Relaxed structures: SrGe

Films of SrGe with (001) faces were cut to different thicknesses. Each has the bulk's composition, and bare surfaces. The in-plane lattice was held at the bulk's, and all atoms relaxed.

SrGe (Cmcm), relaxed in r2SCAN+SOC:
{"group": "Cmcm", "cell": {"a": 4.829, "b": 11.37, "c": 4.198}, "sites": [["Ge", "4c", 0, 0.4298, 0.75], ["Sr", "4c", 0, 0.1361, 0.75]]}

The (001) surface of SrGe (Cmcm), 6.2 Å film, relaxed in r2SCAN:
6
Lattice="6.1765 -0.0187 0 -1.8739 4.4501 0 0 0 17.1383" pbc="T T F"
Sr 2.906 3.843 6.334
Ge -0.265 2.508 6.573
Sr 1.481 0.623 8.569
Ge 4.504 1.897 8.569
Ge -0.265 2.508 10.565
Sr 2.906 3.843 10.804

The (001) surface of SrGe (Cmcm), 6.2 Å film, relaxed in PBEsol:
6
Lattice="6.1391 0.0004 0 -1.849 4.3909 0 0 0 17.1383" pbc="T T F"
Sr 2.895 3.804 6.395
Ge -0.229 2.488 6.612
Sr 1.464 0.616 8.569
Ge 4.45 1.874 8.569
Ge -0.229 2.488 10.527
Sr 2.895 3.804 10.744

The (001) surface of SrGe (Cmcm), 6.2 Å film, relaxed in r2SCAN+SOC:
6
Lattice="6.1767 -0.019 0 -1.8742 4.4507 0 0 0 17.1383" pbc="T T F"
Sr 2.907 3.844 6.335
Ge -0.266 2.508 6.573
Sr 1.481 0.624 8.569
Ge 4.504 1.897 8.569
Ge -0.266 2.508 10.565
Sr 2.907 3.844 10.804

The (001) surface of SrGe (Cmcm), 10.3 Å film, relaxed in r2SCAN:
10
Lattice="6.1765 -0.0187 0 -1.8739 4.4501 0 0 0 21.2767" pbc="T T F"
Sr 2.9 3.841 6.191
Ge -0.298 2.494 6.443
Sr 1.477 0.622 8.465
Ge 4.552 1.917 8.501
Ge -0.253 2.513 10.638
Sr 2.864 3.826 10.638
Sr 1.477 0.622 12.812
Ge 4.552 1.917 12.776
Ge -0.298 2.494 14.834
Sr 2.9 3.841 15.085

The (001) surface of SrGe (Cmcm), 10.3 Å film, relaxed in PBEsol:
10
Lattice="6.1391 0.0004 0 -1.849 4.3909 0 0 0 21.2767" pbc="T T F"
Sr 2.894 3.803 6.257
Ge -0.274 2.469 6.473
Sr 1.47 0.619 8.497
Ge 4.522 1.904 8.518
Ge -0.249 2.48 10.638
Sr 2.851 3.785 10.638
Sr 1.47 0.619 12.78
Ge 4.522 1.904 12.758
Ge -0.274 2.469 14.803
Sr 2.894 3.803 15.019

The (001) surface of SrGe (Cmcm), 10.3 Å film, relaxed in r2SCAN+SOC:
10
Lattice="6.1767 -0.019 0 -1.8742 4.4507 0 0 0 21.2767" pbc="T T F"
Sr 2.9 3.841 6.193
Ge -0.298 2.494 6.444
Sr 1.477 0.622 8.465
Ge 4.552 1.917 8.501
Ge -0.254 2.513 10.638
Sr 2.864 3.826 10.638
Sr 1.477 0.622 12.812
Ge 4.552 1.917 12.776
Ge -0.298 2.494 14.832
Sr 2.9 3.841 15.084

The (001) surface of SrGe (Cmcm), 14.5 Å film, relaxed in r2SCAN:
14
Lattice="6.1765 -0.0187 0 -1.8739 4.4501 0 0 0 25.415" pbc="T T F"
Sr 2.922 3.85 6.172
Ge -0.283 2.5 6.427
Sr 1.476 0.622 8.406
Ge 4.549 1.916 8.483
Ge -0.241 2.518 10.601
Sr 2.858 3.823 10.565
Sr 1.416 0.596 12.707
Ge 4.501 1.895 12.707
Ge -0.241 2.518 14.814
Sr 2.858 3.823 14.85
Ge 4.549 1.916 16.932
Sr 1.476 0.622 17.009
Ge -0.283 2.5 18.988
Sr 2.922 3.85 19.243

The (001) surface of SrGe (Cmcm), 14.5 Å film, relaxed in PBEsol:
14
Lattice="6.1391 0.0004 0 -1.849 4.3909 0 0 0 25.415" pbc="T T F"
Sr 2.92 3.814 6.259
Ge -0.256 2.477 6.478
Sr 1.473 0.62 8.459
Ge 4.523 1.905 8.523
Ge -0.235 2.486 10.621
Sr 2.841 3.781 10.584
Sr 1.408 0.593 12.707
Ge 4.467 1.881 12.707
Ge -0.235 2.486 14.794
Sr 2.841 3.781 14.831
Ge 4.523 1.905 16.892
Sr 1.473 0.62 16.956
Ge -0.256 2.477 18.937
Sr 2.92 3.814 19.156

The (001) surface of SrGe (Cmcm), 14.5 Å film, relaxed in r2SCAN+SOC:
14
Lattice="6.1767 -0.019 0 -1.8742 4.4507 0 0 0 25.415" pbc="T T F"
Sr 2.922 3.85 6.173
Ge -0.284 2.501 6.428
Sr 1.476 0.621 8.406
Ge 4.549 1.916 8.484
Ge -0.241 2.519 10.601
Sr 2.858 3.823 10.566
Sr 1.416 0.596 12.707
Ge 4.501 1.895 12.707
Ge -0.241 2.519 14.814
Sr 2.858 3.823 14.849
Ge 4.549 1.916 16.931
Sr 1.476 0.621 17.009
Ge -0.284 2.501 18.987
Sr 2.922 3.85 19.242

The (001) surface of SrGe (Cmcm), 18.6 Å film, relaxed in r2SCAN:
18
Lattice="6.1765 -0.0187 0 -1.8739 4.4501 0 0 0 29.5533" pbc="T T F"
Sr 2.93 3.853 6.153
Ge -0.277 2.503 6.41
Sr 1.474 0.621 8.372
Ge 4.545 1.914 8.461
Sr 2.866 3.826 10.526
Ge -0.23 2.523 10.575
Sr 1.416 0.596 12.65
Ge 4.502 1.896 12.688
Ge -0.227 2.524 14.777
Sr 2.858 3.823 14.777
Sr 1.416 0.596 16.903
Ge 4.502 1.896 16.865
Ge -0.23 2.523 18.978
Sr 2.866 3.826 19.027
Ge 4.545 1.914 21.093
Sr 1.474 0.621 21.181
Ge -0.277 2.503 23.144
Sr 2.93 3.853 23.4

The (001) surface of SrGe (Cmcm), 18.6 Å film, relaxed in PBEsol:
18
Lattice="6.1391 0.0004 0 -1.849 4.3909 0 0 0 29.5533" pbc="T T F"
Sr 2.92 3.814 6.264
Ge -0.256 2.477 6.488
Sr 1.471 0.619 8.457
Ge 4.516 1.902 8.526
Ge -0.22 2.492 10.619
Sr 2.85 3.785 10.574
Sr 1.42 0.598 12.671
Ge 4.479 1.886 12.715
Ge -0.211 2.496 14.777
Sr 2.839 3.78 14.777
Ge 4.479 1.886 16.838
Sr 1.42 0.598 16.882
Ge -0.22 2.492 18.934
Sr 2.85 3.785 18.979
Ge 4.516 1.902 21.027
Sr 1.471 0.619 21.096
Ge -0.256 2.477 23.065
Sr 2.92 3.814 23.289

The (001) surface of SrGe (Cmcm), 18.6 Å film, relaxed in r2SCAN+SOC:
18
Lattice="6.1767 -0.019 0 -1.8742 4.4507 0 0 0 29.5533" pbc="T T F"
Sr 2.93 3.854 6.154
Ge -0.277 2.503 6.41
Sr 1.474 0.621 8.373
Ge 4.545 1.914 8.461
Sr 2.866 3.827 10.526
Ge -0.23 2.523 10.576
Sr 1.415 0.596 12.65
Ge 4.502 1.896 12.688
Ge -0.227 2.524 14.777
Sr 2.857 3.823 14.777
Sr 1.415 0.596 16.903
Ge 4.502 1.896 16.865
Ge -0.23 2.523 18.978
Sr 2.866 3.827 19.027
Ge 4.545 1.914 21.092
Sr 1.474 0.621 21.181
Ge -0.277 2.503 23.143
Sr 2.93 3.854 23.399
